Relaxed structures: Rb2NaZrOF5

One point defect at a time was put into Rb2NaZrOF5: Rb vacancy; Na-on-Rb antisite. The perfect cell has 30 atoms. Its lattice was held, and the atoms relaxed.

Rb2NaZrOF5 (I4mm), relaxed in AM05 (SIESTA):
{"group": "I4mm", "cell": {"a": 6.202, "c": 8.86}, "sites": [["F", "2a", 0, 0, 0.5106], ["F", "8c", 0.2348, 0.2348, 0.7375], ["Na", "2a", 0, 0, 0.2384], ["O", "2a", 0, 0, 0.9717], ["Rb", "4b", 0, 0.5, 0.0003], ["Zr", "2a", 0, 0, 0.7614]]}

A neutral Na-on-Rb antisite in Rb2NaZrOF5 (I4mm), 30-atom cell, relaxed in HSE06 (VASP) (doubtful: two programs disagree under PBEsol):
30
Lattice="-6.185 0 0 0 -6.185 0 3.0925 3.0925 13.2731" pbc="T T T"
F -2.703 -2.944 0.108
Na -0.377 -2.642 0.337
F -4.922 -4.025 1.742
F -1.972 -4.735 2.105
F -4.271 -1.299 2.111
Na -0.035 0.082 2.073
Zr -3.167 -3.041 2.272
F -1.442 -1.861 2.273
O -3.272 -3.188 4.113
Rb -0.031 -3.111 4.458
Rb -3.083 0.01 4.459
F 0.046 0.093 4.518
F -1.474 -1.444 6.425
Na -3.104 -3.113 6.516
F 1.436 -1.491 6.506
F 1.485 1.407 6.641
F -1.419 1.472 6.558
Zr 0.001 -0.025 6.752
O -0.056 -0.123 8.596
Rb 0.014 -3.133 8.869
Rb -3.069 -0.079 8.909
F -3.038 -3.033 8.995
F 1.703 1.538 10.795
F -1.539 1.68 10.897
F 1.582 -1.783 11.05
Na 0.021 -0.04 10.978
Zr -3.091 -3.179 11.21
F -1.696 -1.657 11.167
O 3.011 2.703 13.046
Rb -0.023 -3.046 13.182

A neutral Na-on-Rb antisite in Rb2NaZrOF5 (I4mm), 30-atom cell, relaxed in PBEsol (GPAW) (doubtful: two programs disagree under PBEsol):
30
Lattice="-6.0889 0 0 0 -6.0889 0 3.0444 3.0444 13.057" pbc="T T T"
F -2.651 -2.899 0.084
Na -0.327 -2.634 0.33
F -4.864 -3.975 1.699
F -1.943 -4.695 2.069
F -4.206 -1.27 2.078
Na -0.023 0.085 2.059
Zr -3.117 -3.005 2.233
F -1.4 -1.842 2.256
O -3.227 -3.159 4.07
Rb -0.031 -3.077 4.394
Rb -3.038 0.001 4.389
F 0.054 0.101 4.421
F -1.452 -1.453 6.309
Na -3.058 -3.067 6.432
F 1.432 -1.467 6.398
F -1.437 1.434 6.453
Zr -0.006 -0.029 6.642
F 1.446 1.413 6.55
O -0.066 -0.135 8.482
Rb 0.01 -3.076 8.715
F -2.975 -2.966 8.815
Rb -3.03 -0.065 8.757
F 1.645 1.546 10.593
F -1.51 1.652 10.708
Na 0.014 -0.029 10.82
F 1.561 -1.711 10.864
Zr -3.041 -3.11 11.019
F -1.658 -1.599 11.001
O 2.963 2.662 12.849
Rb -0.013 -3.015 12.955

A neutral Na-on-Rb antisite in Rb2NaZrOF5 (I4mm), 30-atom cell, relaxed in r2SCAN (VASP) (doubtful: two programs disagree under PBEsol):
30
Lattice="-6.1229 0 0 0 -6.1229 0 3.0614 3.0614 13.1301" pbc="T T T"
F -2.657 -2.926 0.084
Na -0.33 -2.608 0.362
F -4.891 -4.01 1.722
F -1.92 -4.697 2.094
F -4.269 -1.285 2.076
Na -0.023 0.099 2.072
Zr -3.134 -3.012 2.245
F -1.423 -1.806 2.24
O -3.228 -3.148 4.096
Rb -0.048 -3.09 4.411
Rb -3.055 -0.009 4.415
F 0.033 0.066 4.442
F -1.474 -1.478 6.385
F 1.432 -1.501 6.444
Na -3.08 -3.093 6.476
F -1.46 1.434 6.479
F 1.458 1.415 6.543
Zr -0.009 -0.036 6.68
O -0.045 -0.105 8.533
Rb 0.007 -3.099 8.766
Rb -3.054 -0.063 8.807
F -3.01 -3.032 8.857
F 1.635 1.558 10.693
F -1.53 1.625 10.784
F 1.592 -1.699 10.904
Na 0.025 -0.029 10.877
F -1.619 -1.638 11.005
Zr -3.051 -3.13 11.081
O 2.991 2.708 12.928
Rb -0.003 -3.016 13.03

A neutral Na-on-Rb antisite in Rb2NaZrOF5 (I4mm), 30-atom cell, relaxed in MS1 (VASP):
30
Lattice="-6.1881 0 0 0 -6.1881 0 3.0941 3.0941 13.2869" pbc="T T T"
F -2.681 -2.956 0.091
Na -0.374 -2.632 0.365
F -4.926 -4.058 1.743
F -1.954 -4.739 2.113
F -4.311 -1.318 2.099
Na -0.038 0.09 2.083
Zr -3.174 -3.049 2.275
F -1.453 -1.843 2.265
O -3.266 -3.182 4.121
Rb -0.044 -3.116 4.462
Rb -3.09 0 4.464
F 0.037 0.085 4.5
F -1.475 -1.469 6.448
Na -3.11 -3.115 6.532
F 1.446 -1.488 6.511
F 1.465 1.433 6.631
F -1.456 1.454 6.562
Zr -0.005 -0.026 6.765
O -0.043 -0.113 8.614
Rb 0.009 -3.127 8.881
Rb -3.078 -0.072 8.924
F -3.035 -3.048 8.981
F 1.664 1.581 10.809
F -1.556 1.642 10.911
Na 0.035 -0.025 11.003
F 1.629 -1.731 11.058
Zr -3.082 -3.176 11.228
F -1.64 -1.683 11.164
O 3.017 2.705 13.067
Rb -0.01 -3.049 13.196

A neutral Na-on-Rb antisite in Rb2NaZrOF5 (I4mm), 30-atom cell, relaxed in AM05 (SIESTA):
30
Lattice="-6.2022 0 0 0 -6.2022 0 3.1011 3.1011 13.2894" pbc="T T T"
F -2.704 -2.945 0.107
Na -0.354 -2.665 0.332
F -4.929 -4.039 1.745
F -1.996 -4.766 2.104
F -4.266 -1.305 2.111
Na -0.028 0.082 2.089
Zr -3.171 -3.056 2.277
F -1.431 -1.891 2.294
O -3.282 -3.204 4.13
Rb -0.028 -3.128 4.476
Rb -3.099 0.007 4.465
F 0.053 0.11 4.52
F -1.484 -1.446 6.422
Na -3.119 -3.123 6.544
F 1.426 -1.497 6.506
F -1.433 1.468 6.564
F 1.477 1.412 6.657
Zr -0.007 -0.027 6.756
O -0.063 -0.128 8.614
Rb 0.009 -3.138 8.879
Rb -3.083 -0.073 8.924
F -3.035 -3.023 8.993
F 1.698 1.567 10.784
F -1.552 1.684 10.898
Na 0.016 -0.03 11.01
F 1.599 -1.773 11.057
Zr -3.098 -3.18 11.212
F -1.691 -1.666 11.181
O 3.018 2.715 13.06
Rb -0.022 -3.061 13.193
